Relaxed structures: YNiO3

One point defect at a time was put into YNiO3: Y vacancy; Ni-on-Y antisite. The perfect cell has 40 atoms. Its lattice was held, and the atoms relaxed.

YNiO3 (R-3c), spin-polarized, relaxed in r2SCAN (VASP):
{"group": "R-3c", "cell": {"a": 5.38, "c": 12.447}, "sites": [["Ni", "6b", 0, 0, 0], ["O", "18e", 0, 0.4138, 0.25], ["Y", "6a", 0, 0, 0.25]]}

A neutral Y vacancy in YNiO3 (R-3c), 40-atom cell, spin-polarized, relaxed in r2SCAN (VASP) (doubtful: the cell's symmetry or starting geometry may have kept it from a lower structure):
{"group": "R32", "cell": {"a": 10.76, "c": 12.447}, "sites": [["Ni", "6c", 0, 0, 0.2556], ["Ni", "18f", 0.0043, 0.5032, 0.2491], ["O", "9d", 0, 0.2085, 0], ["O", "9d", 0, 0.7071, 0], ["O", "9e", 0, 0.2903, 0.5], ["O", "9e", 0, 0.7927, 0.5], ["O", "18f", 0.0445, 0.8767, 0.1652], ["O", "18f", 0.0503, 0.1823, 0.68], ["Y", "3a", 0, 0, 0], ["Y", "9d", 0, 0.497, 0], ["Y", "9e", 0, 0.5006, 0.5]]}

A neutral Y vacancy in YNiO3 (R-3c), 40-atom cell, spin-polarized, relaxed in PBEsol (VASP) (doubtful):
{"group": "R32", "cell": {"a": 10.716, "c": 12.265}, "sites": [["Ni", "6c", 0, 0, 0.2556], ["Ni", "18f", 0.0056, 0.5041, 0.2487], ["O", "9d", 0, 0.2097, 0], ["O", "9d", 0, 0.7058, 0], ["O", "9e", 0, 0.29, 0.5], ["O", "9e", 0, 0.7948, 0.5], ["O", "18f", 0.0434, 0.8775, 0.1641], ["O", "18f", 0.0495, 0.1811, 0.681], ["Y", "3a", 0, 0, 0], ["Y", "9d", 0, 0.4965, 0], ["Y", "9e", 0, 0.5003, 0.5]]}

A neutral Ni-on-Y antisite in YNiO3 (R-3c), 40-atom cell, spin-polarized, relaxed in PBEsol (VASP) (doubtful):
{"group": "R32", "cell": {"a": 10.716, "c": 12.265}, "sites": [["Ni", "3b", 0, 0, 0.5], ["Ni", "6c", 0, 0, 0.2503], ["Ni", "18f", 0.0081, 0.5048, 0.2504], ["O", "9d", 0, 0.2091, 0], ["O", "9d", 0, 0.6997, 0], ["O", "9e", 0, 0.2897, 0.5], ["O", "9e", 0, 0.82, 0.5], ["O", "18f", 0.0436, 0.8736, 0.1632], ["O", "18f", 0.0473, 0.1787, 0.6818], ["Y", "3a", 0, 0, 0], ["Y", "9d", 0, 0.4931, 0], ["Y", "9e", 0, 0.4991, 0.5]]}
